Relaxed structures: SrI2

In SrI2, a fraction x of the Sr atoms was replaced by Ca. Every composition used one cell of 9 atoms with 3 of these sites, and the atoms and the lattice relaxed.

SrI2 (P-62m), relaxed in LDA (GPAW):
{"group": "P-62m", "cell": {"a": 8.659, "c": 4.836}, "sites": [["I", "3f", 0, 0.4052, 0], ["I", "3g", 0, 0.7428, 0.5], ["Sr", "1a", 0, 0, 0], ["Sr", "2d", "1/3", "2/3", 0.5]]}

SrI2 (P-62m), relaxed in r2SCAN+D3(BJ)-ATM (our DFT code):
{"group": "P-62m", "cell": {"a": 8.864, "c": 5.004}, "sites": [["I", "3f", 0, 0.406, 0], ["I", "3g", 0, 0.7427, 0.5], ["Sr", "1a", 0, 0, 0], ["Sr", "2d", "1/3", "2/3", 0.5]]}

Sr2CaI6 (P-62m), relaxed in PBEsol (our DFT code):
{"group": "P-62m", "cell": {"a": 8.754, "c": 4.733}, "sites": [["Ca", "1a", 0, 0, 0], ["I", "3f", 0, 0.4066, 0], ["I", "3g", 0, 0.7494, 0.5], ["Sr", "2d", "1/3", "2/3", 0.5]]}

Sr2CaI6 (P-62m), relaxed in LDA (GPAW):
{"group": "P-62m", "cell": {"a": 8.658, "c": 4.649}, "sites": [["Ca", "1a", 0, 0, 0], ["I", "3f", 0, 0.4063, 0], ["I", "3g", 0, 0.7494, 0.5], ["Sr", "2d", "1/3", "2/3", 0.5]]}

Sr2CaI6 (P-62m), relaxed in r2SCAN+D3(BJ)-ATM (our DFT code):
{"group": "P-62m", "cell": {"a": 8.875, "c": 4.795}, "sites": [["Ca", "1a", 0, 0, 0], ["I", "3f", 0, 0.4081, 0], ["I", "3g", 0, 0.7497, 0.5], ["Sr", "2d", "1/3", "2/3", 0.5]]}

SrCa2I6 (P-6), unstable to distortion according to a learned potential, relaxed in PBEsol (our DFT code):
{"group": "P-6", "cell": {"a": 8.611, "c": 4.764}, "sites": [["Ca", "1a", 0, 0, 0], ["Ca", "1d", "1/3", "2/3", 0.5], ["I", "3j", 0.0021, 0.4068, 0], ["I", "3k", 0.008, 0.7501, 0.5], ["Sr", "1f", "2/3", "1/3", 0.5]]}

SrCa2I6 (P-6), unstable to distortion according to a learned potential, relaxed in LDA (GPAW):
{"group": "P-6", "cell": {"a": 8.52, "c": 4.676}, "sites": [["Ca", "1a", 0, 0, 0], ["Ca", "1d", "1/3", "2/3", 0.5], ["I", "3j", 0.0031, 0.4073, 0], ["I", "3k", 0.0073, 0.7498, 0.5], ["Sr", "1f", "2/3", "1/3", 0.5]]}

CaI2 (P-62m), unstable to distortion according to a learned potential, relaxed in LDA (GPAW):
{"group": "P-62m", "cell": {"a": 8.383, "c": 4.703}, "sites": [["Ca", "1a", 0, 0, 0], ["Ca", "2d", "1/3", "2/3", 0.5], ["I", "3f", 0, 0.4045, 0], ["I", "3g", 0, 0.7426, 0.5]]}

CaI2 (P-62m), unstable to distortion according to a learned potential, relaxed in r2SCAN+D3(BJ)-ATM (our DFT code):
{"group": "P-62m", "cell": {"a": 8.557, "c": 4.89}, "sites": [["Ca", "1a", 0, 0, 0], ["Ca", "2d", "1/3", "2/3", 0.5], ["I", "3f", 0, 0.4044, 0], ["I", "3g", 0, 0.7418, 0.5]]}
